Relaxed structures: TaPt2SSe5

One point defect at a time was put into TaPt2SSe5: Se vacancy (site 1 of 5); Ta vacancy; Pt vacancy (next to 1 S and 5 Se). The perfect cell has 36 atoms. Its lattice was held, and the atoms relaxed.

TaPt2SSe5 (Cm), relaxed in rVV10:
{"group": "Cm", "cell": {"a": 18.718, "b": 3.673, "c": 5.94, "beta": 91.71}, "sites": [["Pt", "2a", 0.0095, 0, 0.0011], ["Pt", "2a", 0.3364, 0, 0.9919], ["S", "2a", 0.4496, 0, 0.2029], ["Se", "2a", 0.0504, 0.5, 0.722], ["Se", "2a", 0.1154, 0, 0.3072], ["Se", "2a", 0.2171, 0, 0.7732], ["Se", "2a", 0.2816, 0.5, 0.232], ["Se", "2a", 0.3917, 0.5, 0.754], ["Ta", "2a", 0.1485, 0.5, 0.0157]]}

TaPt2SSe5 (Cm), relaxed in r2SCAN+rVV10:
{"group": "Cm", "cell": {"a": 18.367, "b": 3.602, "c": 5.987, "beta": 91.68}, "sites": [["Pt", "2a", 0.0086, 0, 0.0009], ["Pt", "2a", 0.3366, 0, 0.9938], ["S", "2a", 0.4496, 0, 0.2006], ["Se", "2a", 0.05, 0.5, 0.7286], ["Se", "2a", 0.1134, 0, 0.2964], ["Se", "2a", 0.2182, 0, 0.776], ["Se", "2a", 0.282, 0.5, 0.2262], ["Se", "2a", 0.3925, 0.5, 0.7651], ["Ta", "2a", 0.1493, 0.5, 0.0124]]}

A neutral Se vacancy (site 1 of 5) in TaPt2SSe5 (Cm), 36-atom cell, relaxed in r2SCAN+D3(BJ):
35
Lattice="-0.0834 -7.1993 5.9489 0.0834 -7.1993 -5.9489 9.1853 1.7998 -0.1432" pbc="T T T"
Se 5.194 -5.353 -4.708
Se 2.192 -7.275 -4.398
Se 0.9 -8.974 -1.61
Se 7.193 -8.935 -1.567
Se 0.852 -5.451 -1.586
Se 4.084 -3.746 -1.578
Se 7.175 -1.838 -1.502
Se 3.944 -10.752 -1.41
Se 4.008 -7.158 -1.377
Se 1.161 -1.82 -1.278
Pt 6.125 -10.773 -0.207
Pt 6.09 -3.587 -0.164
Pt 6.161 -7.185 -0.14
Pt 6.139 -0.044 -0.088
Pt 0.084 -10.794 -0.031
Pt 0.232 -7.233 0.026
Pt 0.075 -3.659 0.013
Ta 3.561 -1.883 -0.026
Ta 2.673 -12.545 0.081
Ta 2.743 -8.915 0.101
Ta 2.696 -5.498 0.117
S 8.17 -10.763 1.014
S 8.202 -7.156 0.964
S 8.145 -3.719 0.954
S 8.245 -0.008 1.047
Se 5.164 -5.385 1.219
Se 5.084 -9.092 1.276
Se 2.115 -3.522 1.571
Se 1.956 -10.766 1.733
Se 5.215 -1.59 1.744
Se 2.158 -7.196 1.887
Se 0.799 -5.403 4.319
Se 3.99 -7.11 4.439
Se 7.07 -5.47 4.412
Pt -0.014 -7.179 5.939

A neutral Se vacancy (site 1 of 5) in TaPt2SSe5 (Cm), 36-atom cell, relaxed in rVV10:
35
Lattice="-0.086 -7.3453 5.9389 0.086 -7.3453 -5.9389 9.3578 1.8363 -0.1445" pbc="T T T"
Se 5.287 -5.461 -4.682
Se 2.265 -7.421 -4.366
Se 0.914 -9.15 -1.66
Se 7.333 -9.102 -1.602
Se 0.872 -5.568 -1.624
Se 4.155 -3.835 -1.597
Se 7.309 -1.888 -1.542
Se 4.007 -10.97 -1.436
Se 4.074 -7.312 -1.382
Se 1.199 -1.859 -1.293
Pt 6.239 -10.986 -0.216
Pt 6.201 -3.664 -0.157
Pt 6.278 -7.322 -0.132
Pt 6.255 -0.051 -0.093
Pt 0.104 -11.004 -0.024
Pt 0.218 -7.38 0.017
Pt 0.084 -3.739 0.015
Ta 3.654 -1.916 -0.041
Ta 2.712 -12.778 0.091
Ta 2.761 -9.114 0.092
Ta 2.721 -5.628 0.129
S 8.324 -10.978 1.026
S 8.356 -7.296 0.993
S 8.293 -3.797 0.977
S 8.405 -0.007 1.063
Se 5.167 -9.268 1.294
Se 5.242 -5.496 1.254
Se 2.179 -3.596 1.591
Se 2.013 -10.98 1.783
Se 5.316 -1.627 1.782
Se 2.186 -7.36 1.919
Se 0.825 -5.501 4.275
Se 4.057 -7.248 4.401
Se 7.201 -5.577 4.358
Pt -0.005 -7.318 5.928

A neutral Se vacancy (site 1 of 5) in TaPt2SSe5 (Cm), 36-atom cell, relaxed in r2SCAN+rVV10:
35
Lattice="-0.0826 -7.2042 5.9867 0.0826 -7.2042 -5.9867 9.1826 1.8011 -0.143" pbc="T T T"
Se 5.193 -5.356 -4.744
Se 2.193 -7.282 -4.436
Se 0.901 -8.982 -1.611
Se 7.187 -8.943 -1.569
Se 0.852 -5.453 -1.586
Se 4.081 -3.749 -1.579
Se 7.174 -1.837 -1.502
Se 3.942 -10.759 -1.411
Se 4.002 -7.164 -1.382
Se 1.163 -1.822 -1.281
Pt 6.123 -10.781 -0.206
Pt 6.089 -3.588 -0.165
Pt 6.158 -7.19 -0.144
Pt 6.137 -0.044 -0.086
Pt 0.082 -10.802 -0.034
Pt 0.236 -7.238 0.026
Pt 0.076 -3.661 0.012
Ta 3.564 -1.883 -0.025
Ta 2.671 -12.549 0.083
Ta 2.744 -8.921 0.105
Ta 2.695 -5.503 0.12
S 8.168 -10.77 1.014
S 8.198 -7.163 0.961
S 8.144 -3.721 0.956
S 8.244 -0.008 1.049
Se 5.165 -5.388 1.218
Se 5.082 -9.101 1.281
Se 2.114 -3.524 1.574
Se 1.948 -10.774 1.736
Se 5.217 -1.59 1.749
Se 2.159 -7.202 1.892
Se 7.067 -5.475 4.449
Se 0.798 -5.409 4.355
Se 3.99 -7.113 4.475
Pt -0.013 -7.185 5.977

A neutral Ta vacancy in TaPt2SSe5 (Cm), 36-atom cell, relaxed in r2SCAN+D3(BJ):
35
Lattice="-0.0834 -7.1993 5.9489 0.0834 -7.1993 -5.9489 9.1853 1.7998 -0.1432" pbc="T T T"
Se 5.435 -5.406 -4.538
Se 2.157 -7.184 -4.27
Se 0.915 -5.4 -1.677
Se 0.932 -9.014 -1.629
Se 7.201 -5.401 -1.575
Se 0.909 -1.788 -1.63
Se 7.21 -9.032 -1.522
Se 7.176 -1.776 -1.543
Se 4.06 -10.697 -1.408
Se 3.989 -7.181 -1.391
Se 3.984 -3.623 -1.382
Pt 6.161 -7.2 -0.162
Pt 6.153 -3.597 -0.159
Pt 6.179 -10.811 -0.083
Pt 6.148 0.015 -0.111
Pt 0.145 -10.786 -0.005
Pt 0.148 -7.187 -0.028
Ta 2.703 -5.421 0.026
Pt 0.125 -3.611 -0.031
Pt 0.139 -0.016 0.002
Ta 2.75 -9.136 0.066
Ta 2.739 -1.657 0.054
S 8.298 -10.797 1.047
S 8.233 -7.152 1.022
S 8.255 -3.602 1.014
S 8.233 -0.042 1.052
Se 5.141 -5.396 1.238
Se 5.167 -8.986 1.289
Se 5.143 -1.808 1.275
Se 2.064 -10.804 1.695
Se 2.082 -7.195 1.721
Se 2.067 -3.607 1.695
Se 3.952 -7.291 4.508
Se 7.118 -5.385 4.451
Se 1.045 -5.404 4.595

A neutral Ta vacancy in TaPt2SSe5 (Cm), 36-atom cell, relaxed in rVV10:
35
Lattice="-0.086 -7.3453 5.9389 0.086 -7.3453 -5.9389 9.3578 1.8363 -0.1445" pbc="T T T"
Se 5.507 -5.511 -4.47
Se 2.224 -7.331 -4.223
Se 0.958 -9.196 -1.677
Se 0.942 -5.508 -1.715
Se 7.319 -5.509 -1.664
Se 7.337 -9.232 -1.568
Se 7.302 -1.798 -1.579
Se 4.113 -10.912 -1.404
Se 4.046 -7.326 -1.421
Se 4.038 -3.695 -1.403
Pt 6.274 -7.346 -0.189
Pt 6.266 -3.671 -0.179
Pt 6.292 -11.031 -0.071
Pt 6.268 0.017 -0.087
Pt 0.152 -11.003 -0.01
Pt 0.175 -7.335 -0.036
Ta 2.744 -5.543 0.03
Pt 0.142 -3.685 -0.029
Pt 0.155 -0.018 0.009
Ta 2.771 -9.289 0.077
Ta 2.768 -1.713 0.064
S 8.382 -7.293 1.016
S 8.41 -3.685 1.016
S 8.455 -11.012 1.07
S 8.399 -0.044 1.077
Se 5.239 -5.509 1.248
Se 5.256 -9.157 1.314
Se 5.233 -1.857 1.309
Se 2.117 -11.014 1.726
Se 2.133 -3.692 1.738
Se 2.155 -7.334 1.777
Se 0.851 -9.171 4.269
Se 7.248 -5.496 4.415
Se 4.011 -7.434 4.51
Se 1.094 -5.515 4.572

A neutral Ta vacancy in TaPt2SSe5 (Cm), 36-atom cell, relaxed in r2SCAN+rVV10:
35
Lattice="-0.0826 -7.2042 5.9867 0.0826 -7.2042 -5.9867 9.1826 1.8011 -0.143" pbc="T T T"
Se 5.434 -5.41 -4.574
Se 2.155 -7.192 -4.303
Se 0.912 -5.404 -1.682
Se 0.93 -9.022 -1.632
Se 7.2 -5.405 -1.573
Se 0.907 -1.788 -1.634
Se 7.208 -9.04 -1.521
Se 7.172 -1.776 -1.544
Se 4.06 -10.7 -1.412
Se 3.988 -7.185 -1.392
Se 3.982 -3.626 -1.384
Pt 6.16 -7.205 -0.16
Pt 6.151 -3.599 -0.159
Pt 6.177 -10.819 -0.081
Pt 6.144 0.016 -0.112
Pt 0.149 -10.794 -0.004
Pt 0.148 -7.192 -0.029
Ta 2.699 -5.426 0.023
Pt 0.125 -3.612 -0.033
Pt 0.142 -0.015 0.002
Ta 2.748 -9.142 0.066
Ta 2.735 -1.661 0.054
S 8.232 -7.158 1.025
S 8.253 -3.604 1.015
S 8.298 -10.805 1.051
S 8.23 -0.04 1.052
Se 5.14 -5.399 1.239
Se 5.167 -8.992 1.292
Se 5.142 -1.808 1.276
Se 2.065 -10.809 1.701
Se 2.08 -7.2 1.721
Se 2.065 -3.611 1.697
Se 3.95 -7.301 4.541
Se 7.116 -5.387 4.488
Se 1.053 -5.408 4.633

A neutral Pt vacancy (next to 1 S and 5 Se) in TaPt2SSe5 (Cm), 36-atom cell, relaxed in r2SCAN+D3(BJ):
35
Lattice="-0.0834 -7.1993 5.9489 0.0834 -7.1993 -5.9489 9.1853 1.7998 -0.1432" pbc="T T T"
Se 2.218 -7.215 -4.553
Se 5.401 -5.455 -4.403
Se 0.834 -9.005 -1.599
Se 0.881 -5.43 -1.64
Se 3.993 -3.703 -1.56
Se 3.981 -10.702 -1.537
Se 7.125 -9.064 -1.477
Se 7.105 -5.329 -1.492
Se 7.185 -1.77 -1.544
Se 3.924 -7.211 -1.373
Se 1.096 -12.588 -1.305
Se 1.077 -1.806 -1.336
Pt 9.174 1.775 -0.156
Pt 6.073 -10.867 -0.13
Pt 6.087 -7.193 -0.134
Pt 6.068 -3.505 -0.127
Ta 3.498 -12.646 -0.024
Pt 0.027 -10.785 0.036
Pt 0.034 -7.192 0.004
Pt 0.069 -3.642 -0.016
Ta 3.471 -1.797 -0.015
Ta 2.64 -8.995 0.108
Ta 2.646 -5.398 0.098
S 8.147 -10.809 1.043
S 8.139 -3.599 1.05
S 8.254 -0.05 1.044
S 8.138 -7.162 1.087
Se 5.056 -8.999 1.275
Se 5.052 -5.382 1.264
Se 2.058 -10.916 1.592
Se 2.064 -3.494 1.588
Se 5.285 -1.768 1.561
Se 1.921 -7.191 1.771
Se 4.108 -7.215 4.313
Se 7.142 -5.27 4.298

A neutral Pt vacancy (next to 1 S and 5 Se) in TaPt2SSe5 (Cm), 36-atom cell, relaxed in rVV10:
35
Lattice="-0.086 -7.3453 5.9389 0.086 -7.3453 -5.9389 9.3578 1.8363 -0.1445" pbc="T T T"
Se 2.265 -7.364 -4.519
Se 5.512 -5.603 -4.37
Se 0.899 -5.537 -1.675
Se 4.038 -10.924 -1.553
Se 0.852 -9.191 -1.635
Se 4.058 -3.779 -1.584
Se 7.309 -1.762 -1.565
Se 7.256 -9.251 -1.51
Se 7.236 -5.43 -1.524
Se 3.983 -7.358 -1.396
Se 1.117 -1.84 -1.361
Se 1.127 -12.85 -1.319
Pt 9.343 1.805 -0.159
Pt 6.182 -11.102 -0.136
Pt 6.198 -7.338 -0.137
Pt 6.177 -3.558 -0.127
Ta 3.573 -12.91 -0.026
Pt 0.03 -11.004 0.042
Pt 0.051 -7.341 0.011
Pt 0.075 -3.713 -0.016
Ta 3.543 -1.843 -0.015
Ta 2.668 -9.159 0.115
Ta 2.68 -5.517 0.103
S 8.378 -0.054 1.04
S 8.295 -11.033 1.065
S 8.289 -7.313 1.11
S 8.294 -3.669 1.073
Se 5.144 -9.19 1.293
Se 5.138 -5.484 1.284
Se 2.113 -11.127 1.621
Se 2.11 -3.57 1.619
Se 5.379 -1.779 1.597
Se 1.978 -7.332 1.823
Se 7.28 -5.38 4.23
Se 4.216 -7.367 4.29

A neutral Pt vacancy (next to 1 S and 5 Se) in TaPt2SSe5 (Cm), 36-atom cell, relaxed in r2SCAN+rVV10:
35
Lattice="-0.0826 -7.2042 5.9867 0.0826 -7.2042 -5.9867 9.1826 1.8011 -0.143" pbc="T T T"
Se 2.217 -7.219 -4.589
Se 5.403 -5.457 -4.439
Se 0.831 -9.012 -1.601
Se 0.878 -5.434 -1.644
Se 3.993 -3.707 -1.564
Se 3.979 -10.709 -1.54
Se 7.122 -9.07 -1.479
Se 7.102 -5.331 -1.493
Se 7.178 -1.757 -1.531
Se 3.921 -7.216 -1.376
Se 1.097 -12.598 -1.306
Se 1.077 -1.808 -1.337
Pt 9.171 1.775 -0.157
Pt 6.071 -10.872 -0.132
Pt 6.085 -7.198 -0.136
Pt 6.066 -3.507 -0.126
Ta 3.5 -12.655 -0.024
Pt 0.028 -10.793 0.035
Pt 0.034 -7.197 0.002
Pt 0.074 -3.647 -0.015
Ta 3.47 -1.802 -0.014
Ta 2.637 -9.001 0.108
Ta 2.644 -5.403 0.097
S 8.145 -10.816 1.044
S 8.258 -0.051 1.05
S 8.136 -7.166 1.087
S 8.139 -3.605 1.051
Se 5.055 -9.004 1.275
Se 5.05 -5.387 1.264
Se 2.058 -10.924 1.593
Se 2.063 -3.497 1.591
Se 5.281 -1.777 1.57
Se 1.916 -7.196 1.774
Se 4.103 -7.223 4.347
Se 7.145 -5.266 4.329
